Monoclinic CoPtV2Si4 from first principles

This crystal was built from PtNiSi2 (Pmc21; itself made from PtSi by substitution) by replacing 50% of the Pt by Co in an ordered pattern, then replacing Ni by Pd, then replacing Pd by V.

How was it computed?
We optimised the atoms and lattice with plane-wave PBEsol in Quantum ESPRESSO, keeping the symmetry. For comparison we relaxed it with r2SCAN (VASP).

Computing times, on virtual CPUs of a shared Intel Xeon server
Method | k-points | One run
PBEsol (Quantum ESPRESSO) | 11×6×7 | 2.9 min on 16 CPUs
r2SCAN (VASP) | 11×6×7 | not given
One run is the wall time to compute the 8-atom cell from scratch, at fixed geometry with those k-points, plus any analysis of its bands, orbitals and charges, which differs between methods.

The cell's proportions changed by 34% as it relaxed. The density of states is a broadened average over interpolated bands, and can be 20% or more from the value at the Fermi level itself. The spins were started parallel, and another order may lie lower.

Where are the atoms?
data_CoPtV2Si4
_symmetry_space_group_name_H-M 'Pm'
_symmetry_Int_Tables_number 6
_cell_length_a 5.829
_cell_length_b 2.806
_cell_length_c 6.374
_cell_angle_alpha 90
_cell_angle_beta 91.72
_cell_angle_gamma 90
loop_
_atom_site_label
_atom_site_fract_x
_atom_site_fract_y
_atom_site_fract_z
Si1 0.3421 0.5 0.1678
Si2 0.6762 0 0.3081
Si3 0.8014 0.5 0.789
Si4 0.1793 0 0.7351
V1 0.463 0.5 0.5524
V2 0.0256 0.5 0.4477
Co1 0.5168 0 0.9246
Pt1 0.9956 0 0.0753

What does the calculation predict?
Property | Method and value
Formation energy (eV/atom) | PBEsol gives −0.475, r2SCAN gives −0.385
Spin moment per atom (μB) | PBEsol gives 0.03, r2SCAN gives 0.09
Volume per atom (Å³) | PBEsol gives 13.02, r2SCAN gives 13.48
Density of states at E_F (states/eV per atom) | PBEsol gives 0.50, r2SCAN gives 0.40

It has no band gap in PBEsol, and the states at the Fermi level are mainly V d and Co d. The machine-learned potential MACE-MPA-0 has no result, as it relaxes the crystal to another structure.